Trigonal CdGeN2 from first principles

This crystal was built from ZnGeN2 (R-3m; itself made from AlN by substitution) by replacing Zn by Cd.

Method
We optimised the atoms and lattice with plane-wave PBEsol in Quantum ESPRESSO, keeping the symmetry. We then ran the hybrid HSE06@PBE (GPAW) on the result.

Computing times, on virtual CPUs of a shared server
Method | k-points | One run
PBEsol (Quantum ESPRESSO) | 11×11×11 | not given
GLLB-SC (GPAW) | 11×11×11 | 3.3 min on 2 CPUs
HSE06@PBE (GPAW) | 6×6×6 | 13 min on 2 CPUs
One run is the wall time to compute the 4-atom cell from scratch, at fixed geometry with those k-points, plus any analysis of its bands, orbitals and charges, which differs between methods.

The HSE06@PBE k-mesh misses a band edge, which was reached by a step of 0.14 eV along the PBEsol bands. A mobility here is the drift mobility that phonons alone allow, with no impurities, defects or alloy disorder; a Hall mobility can be 0.6 to 2 times that. It is from the Boltzmann equation at the PBEsol geometry, with bands fitted to a separate HSE06 run and spin–orbit coupling added. The phonons and couplings are PBE's, but their electric fields are screened by a lower permittivity, from a rule tuned to measured ones. In tests it was 0.7 to 1.1 times the highest measured mobility for the purest crystals (Si, Ge, GaAs and InP), and 0.5 to 3 times it for most others. A change of under about 10% can be numerical.

Structure
The crystal is trigonal (R-3m). Its primitive cell in extended XYZ format, in Å:
4
Lattice="-3.0372 0 0 1.5186 -2.6303 0 1.5186 0.8768 5.4883" pbc="T T T"
N 0 0 3.809
N 0 -1.754 1.679
Cd 0 0 0
Ge 1.519 -0.877 2.744

Stability
At 0 K, PBEsol finds no imaginary vibration at the zone centre. In PBEsol it is unstable against its elements.

Properties
Property | PBEsol | HSE06@PBE
Band gap (eV) | 0.35 | 1.24
Formation energy (eV/atom) | 0.229 | n/a
Volume per atom (Å³) | 10.96 | n/a
Electron mobility at 300 K (mean over directions), in cm²/(V s) | 979 | n/a

In PBEsol the gap is indirect; the valence edge is mainly N p; the conduction edge is mainly N s and Cd s. PBE in the program VASP disagrees on the formation energy, giving 0.406 eV/atom.